Crystal record: Co4Ge7Si (C2)

The starting structure is that of CoGe2 (Cmce), with 1/8 of the Ge replaced by Si in one ordered arrangement.

PBE: plane-wave DFT (VASP), gave the structure
PET-OMat-S: machine-learned potential, relaxed for itself
r2SCAN: meta-GGA DFT (VASP), at the PBE geometry

Computing times, on virtual CPUs of a shared server
Method | k-points | One run
PBE (VASP) | 6×6×6 | 3.4 min on 4 CPUs
r2SCAN (VASP) | 6×6×6 | 4.5 min on 16 CPUs
PET-OMat-S | n/a | under 1 s on 1 CPU
One run is the wall time to compute the 12-atom cell from scratch, at fixed geometry with those k-points, plus any analysis of its bands, orbitals and charges, which differs between methods.

The density of states is a broadened average over interpolated bands, and can be 20% or more from the value at the Fermi level itself. The properties listed below are for a state with no moment on Co. The k-mesh alone can make changes of about 3% in the density of states, so its trend here is hardly resolved.

Formation energy (eV/atom): PBE gives −0.175, PET-OMat-S gives −0.178
Volume per atom (Å³): PBE gives 14.36, PET-OMat-S gives 14.38
Bulk modulus (GPa): PET-OMat-S gives 130
Density of states within 0.4 eV of E_F (states/eV per atom): PBE gives 0.43, r2SCAN gives 0.38

It has no band gap in PBE, and the states at the Fermi level are mainly Co d.

At 0 K, PET-OMat-S finds no imaginary vibration at the zone centre.

The crystal is monoclinic (C2). Its primitive cell in extended XYZ format, in Å:
12
Lattice="5.4197 -0.0002 2.8198 5.4197 -0.0002 -2.8198 -0.0099 5.6393 0" pbc="T T T"
Si 5.42 0 0.002
Co 3.988 4.262 -1.386
Co 3.99 1.379 1.384
Co 6.839 4.26 1.384
Co 6.841 1.377 -1.386
Ge 2.701 2.314 -0.514
Ge 8.101 0.52 0.511
Ge 2.729 5.119 0.511
Ge 8.129 3.325 -0.514
Ge 5.415 2.819 0.007
Ge 5.42 0 2.815
Ge 5.415 2.819 -2.813